Relaxed structures: NbMoN2

Superlattices of NbMoN2 and NbMoC2 were built with (0001) interfaces. Each has n planes of N and then n of C, and n was varied. Indices refer to the conventional cell of the ordered crystal (P63/mmc). Each stands free: its atoms and lattice relaxed, so the two kinds of layer share one in-plane lattice. The two pure crystals are given unstrained, in the same structure.

NbMoN2 (P63/mmc), relaxed in TM (VASP):
{"group": "P6_3/mmc", "cell": {"a": 2.896, "c": 11.455}, "sites": [["Mo", "2a", 0, 0, 0], ["N", "4f", "1/3", "2/3", 0.1259], ["Nb", "2b", 0, 0, 0.25]]}

NbMoN2 (P63/mmc), relaxed in vdW-DF (SIESTA):
{"group": "P6_3/mmc", "cell": {"a": 2.944, "c": 11.58}, "sites": [["Mo", "2a", 0, 0, 0], ["N", "4f", "1/3", "2/3", 0.1258], ["Nb", "2b", 0, 0, 0.25]]}

NbMoCN (P-3m1), 2 + 2 superlattice, relaxed in PBEsol (VASP):
{"group": "P-3m1", "cell": {"a": 2.922, "c": 11.397}, "sites": [["C", "2d", "1/3", "2/3", 0.3775], ["Mo", "1a", 0, 0, 0], ["Mo", "1b", 0, 0, 0.5], ["N", "2d", "1/3", "2/3", 0.122], ["Nb", "2c", 0, 0, 0.2489]]}

NbMoCN (P-3m1), 2 + 2 superlattice, relaxed in TM (VASP):
{"group": "P-3m1", "cell": {"a": 2.933, "c": 11.47}, "sites": [["C", "2d", "1/3", "2/3", 0.3776], ["Mo", "1a", 0, 0, 0], ["Mo", "1b", 0, 0, 0.5], ["N", "2d", "1/3", "2/3", 0.1225], ["Nb", "2c", 0, 0, 0.2495]]}

NbMoCN (P-3m1), 2 + 2 superlattice, relaxed in vdW-DF (SIESTA):
{"group": "P-3m1", "cell": {"a": 2.983, "c": 11.578}, "sites": [["C", "2d", "1/3", "2/3", 0.3781], ["Mo", "1a", 0, 0, 0], ["Mo", "1b", 0, 0, 0.5], ["N", "2d", "1/3", "2/3", 0.1222], ["Nb", "2c", 0, 0, 0.2498]]}

NbMoCN (P-6m2), 4 + 4 superlattice, relaxed in PBEsol (VASP):
{"group": "P-6m2", "cell": {"a": 2.924, "c": 22.761}, "sites": [["C", "2g", 0, 0, 0.187], ["C", "2h", "1/3", "2/3", 0.065], ["Mo", "2i", "2/3", "1/3", 0.1255], ["Mo", "2i", "2/3", "1/3", 0.3759], ["N", "2g", 0, 0, 0.3151], ["N", "2h", "1/3", "2/3", 0.4384], ["Nb", "1e", "2/3", "1/3", 0], ["Nb", "1f", "2/3", "1/3", 0.5], ["Nb", "2i", "2/3", "1/3", 0.2513]]}

NbMoCN (P-6m2), 4 + 4 superlattice, relaxed in TM (VASP):
{"group": "P-6m2", "cell": {"a": 2.935, "c": 22.9}, "sites": [["C", "2g", 0, 0, 0.1867], ["C", "2h", "1/3", "2/3", 0.0648], ["Mo", "2i", "2/3", "1/3", 0.1253], ["Mo", "2i", "2/3", "1/3", 0.3756], ["N", "2g", 0, 0, 0.3146], ["N", "2h", "1/3", "2/3", 0.4385], ["Nb", "1e", "2/3", "1/3", 0], ["Nb", "1f", "2/3", "1/3", 0.5], ["Nb", "2i", "2/3", "1/3", 0.2507]]}

NbMoCN (P-6m2), 4 + 4 superlattice, relaxed in vdW-DF (SIESTA):
{"group": "P-6m2", "cell": {"a": 2.985, "c": 23.125}, "sites": [["C", "2g", 0, 0, 0.1864], ["C", "2h", "1/3", "2/3", 0.0651], ["Mo", "2i", "2/3", "1/3", 0.1252], ["Mo", "2i", "2/3", "1/3", 0.3755], ["N", "2g", 0, 0, 0.3148], ["N", "2h", "1/3", "2/3", 0.4384], ["Nb", "1e", "2/3", "1/3", 0], ["Nb", "1f", "2/3", "1/3", 0.5], ["Nb", "2i", "2/3", "1/3", 0.2505]]}

NbMoC2 (P63/mmc), relaxed in PBEsol (VASP):
{"group": "P6_3/mmc", "cell": {"a": 2.969, "c": 11.353}, "sites": [["C", "4f", "1/3", "2/3", 0.1207], ["Mo", "2a", 0, 0, 0], ["Nb", "2b", 0, 0, 0.25]]}

NbMoC2 (P63/mmc), relaxed in TM (VASP):
{"group": "P6_3/mmc", "cell": {"a": 2.978, "c": 11.404}, "sites": [["C", "4f", "1/3", "2/3", 0.1208], ["Mo", "2a", 0, 0, 0], ["Nb", "2b", 0, 0, 0.25]]}

NbMoC2 (P63/mmc), relaxed in vdW-DF (SIESTA):
{"group": "P6_3/mmc", "cell": {"a": 3.033, "c": 11.496}, "sites": [["C", "4f", "1/3", "2/3", 0.1202], ["Mo", "2a", 0, 0, 0], ["Nb", "2b", 0, 0, 0.25]]}
